Relaxed structures: In4NAs3

Biaxial strain was applied to In4NAs3 in the (001) plane. Positive strain is tensile. Indices refer to the conventional cell of the ordered crystal (Amm2). The atoms and the rest of the lattice relaxed, so that the only stress is the imposed one.

In4NAs3 (Amm2), relaxed in HSEsol:
{"group": "Amm2", "cell": {"a": 4.061, "b": 8.199, "c": 11.546}, "sites": [["As", "2a", 0, 0, 0.8708], ["As", "4e", 0.5, 0.2445, 0.6258], ["In", "2b", 0.5, 0, 0.0029], ["In", "2b", 0.5, 0, 0.4742], ["In", "4d", 0, 0.2201, 0.2634], ["N", "2a", 0, 0, 0.3736]]}

In4NAs3 (Amm2), -0.75% biaxial strain in the (001) plane, relaxed in r2SCAN:
{"group": "Amm2", "cell": {"a": 4.077, "b": 8.22, "c": 11.782}, "sites": [["As", "2a", 0, 0, 0.8722], ["As", "4e", 0.5, 0.2434, 0.6258], ["In", "2b", 0.5, 0, 0.004], ["In", "2b", 0.5, 0, 0.4733], ["In", "4d", 0, 0.2212, 0.263], ["N", "2a", 0, 0, 0.3729]]}

In4NAs3 (Amm2), -0.75% biaxial strain in the (001) plane, relaxed in PBEsol:
{"group": "Amm2", "cell": {"a": 4.052, "b": 8.191, "c": 11.761}, "sites": [["As", "2a", 0, 0, 0.8726], ["As", "4e", 0.5, 0.2405, 0.6257], ["In", "2b", 0.5, 0, 0.0064], ["In", "2b", 0.5, 0, 0.4706], ["In", "4d", 0, 0.2209, 0.2633], ["N", "2a", 0, 0, 0.3725]]}

In4NAs3 (Amm2), -0.75% biaxial strain in the (001) plane, relaxed in HSE06:
{"group": "Amm2", "cell": {"a": 4.077, "b": 8.21, "c": 11.762}, "sites": [["As", "2a", 0, 0, 0.8719], ["As", "4e", 0.5, 0.2441, 0.6259], ["In", "2b", 0.5, 0, 0.0034], ["In", "2b", 0.5, 0, 0.474], ["In", "4d", 0, 0.2208, 0.2631], ["N", "2a", 0, 0, 0.3729]]}

In4NAs3 (Amm2), -1.5% biaxial strain in the (001) plane, relaxed in r2SCAN:
{"group": "Amm2", "cell": {"a": 4.046, "b": 8.158, "c": 11.887}, "sites": [["As", "2a", 0, 0, 0.873], ["As", "4e", 0.5, 0.242, 0.6257], ["In", "2b", 0.5, 0, 0.0052], ["In", "2b", 0.5, 0, 0.4724], ["In", "4d", 0, 0.2219, 0.2628], ["N", "2a", 0, 0, 0.3724]]}

In4NAs3 (Amm2), -1.5% biaxial strain in the (001) plane, relaxed in PBEsol:
{"group": "Amm2", "cell": {"a": 4.021, "b": 8.13, "c": 11.873}, "sites": [["As", "2a", 0, 0, 0.8736], ["As", "4e", 0.5, 0.2389, 0.6256], ["In", "2b", 0.5, 0, 0.0077], ["In", "2b", 0.5, 0, 0.4696], ["In", "4d", 0, 0.2217, 0.2631], ["N", "2a", 0, 0, 0.3718]]}

In4NAs3 (Amm2), -1.5% biaxial strain in the (001) plane, relaxed in HSE06:
{"group": "Amm2", "cell": {"a": 4.046, "b": 8.148, "c": 11.864}, "sites": [["As", "2a", 0, 0, 0.8727], ["As", "4e", 0.5, 0.2427, 0.6258], ["In", "2b", 0.5, 0, 0.0046], ["In", "2b", 0.5, 0, 0.4729], ["In", "4d", 0, 0.2214, 0.2629], ["N", "2a", 0, 0, 0.3725]]}

In4NAs3 (Amm2), -2.25% biaxial strain in the (001) plane, relaxed in r2SCAN:
{"group": "Amm2", "cell": {"a": 4.015, "b": 8.096, "c": 11.989}, "sites": [["As", "2a", 0, 0, 0.8739], ["As", "4e", 0.5, 0.2406, 0.6256], ["In", "2b", 0.5, 0, 0.0064], ["In", "2b", 0.5, 0, 0.4714], ["In", "4d", 0, 0.2225, 0.2626], ["N", "2a", 0, 0, 0.3719]]}

In4NAs3 (Amm2), -2.25% biaxial strain in the (001) plane, relaxed in PBEsol:
{"group": "Amm2", "cell": {"a": 3.991, "b": 8.068, "c": 11.981}, "sites": [["As", "2a", 0, 0, 0.8746], ["As", "4e", 0.5, 0.2373, 0.6255], ["In", "2b", 0.5, 0, 0.0089], ["In", "2b", 0.5, 0, 0.4686], ["In", "4d", 0, 0.2225, 0.2628], ["N", "2a", 0, 0, 0.3712]]}

In4NAs3 (Amm2), -2.25% biaxial strain in the (001) plane, relaxed in HSEsol:
{"group": "Amm2", "cell": {"a": 3.97, "b": 8.015, "c": 11.859}, "sites": [["As", "2a", 0, 0, 0.8735], ["As", "4e", 0.5, 0.2401, 0.6256], ["In", "2b", 0.5, 0, 0.0066], ["In", "2b", 0.5, 0, 0.471], ["In", "4d", 0, 0.2221, 0.2628], ["N", "2a", 0, 0, 0.3721]]}

In4NAs3 (Amm2), -2.25% biaxial strain in the (001) plane, relaxed in HSE06:
{"group": "Amm2", "cell": {"a": 4.016, "b": 8.086, "c": 11.964}, "sites": [["As", "2a", 0, 0, 0.8736], ["As", "4e", 0.5, 0.2411, 0.6257], ["In", "2b", 0.5, 0, 0.0059], ["In", "2b", 0.5, 0, 0.4717], ["In", "4d", 0, 0.222, 0.2627], ["N", "2a", 0, 0, 0.372]]}

In4NAs3 (Amm2), -2.25% biaxial strain in the (001) plane, other dimensions held, relaxed in r2SCAN:
{"group": "Amm2", "cell": {"a": 4.015, "b": 8.096, "c": 11.674}, "sites": [["As", "2a", 0, 0, 0.8727], ["As", "4e", 0.5, 0.2406, 0.6256], ["In", "2b", 0.5, 0, 0.0056], ["In", "2b", 0.5, 0, 0.4716], ["In", "4d", 0, 0.2218, 0.2629], ["N", "2a", 0, 0, 0.373]]}

In4NAs3 (Amm2), -2.25% biaxial strain in the (001) plane, other dimensions held, relaxed in PBEsol:
{"group": "Amm2", "cell": {"a": 3.991, "b": 8.068, "c": 11.647}, "sites": [["As", "2a", 0, 0, 0.8738], ["As", "4e", 0.5, 0.2367, 0.6255], ["In", "2b", 0.5, 0, 0.0087], ["In", "2b", 0.5, 0, 0.4683], ["In", "4d", 0, 0.2221, 0.2631], ["N", "2a", 0, 0, 0.3721]]}

In4NAs3 (Amm2), -2.25% biaxial strain in the (001) plane, other dimensions held, relaxed in HSE06:
{"group": "Amm2", "cell": {"a": 4.016, "b": 8.086, "c": 11.657}, "sites": [["As", "2a", 0, 0, 0.8724], ["As", "4e", 0.5, 0.2413, 0.6258], ["In", "2b", 0.5, 0, 0.005], ["In", "2b", 0.5, 0, 0.4722], ["In", "4d", 0, 0.2214, 0.2629], ["N", "2a", 0, 0, 0.3731]]}
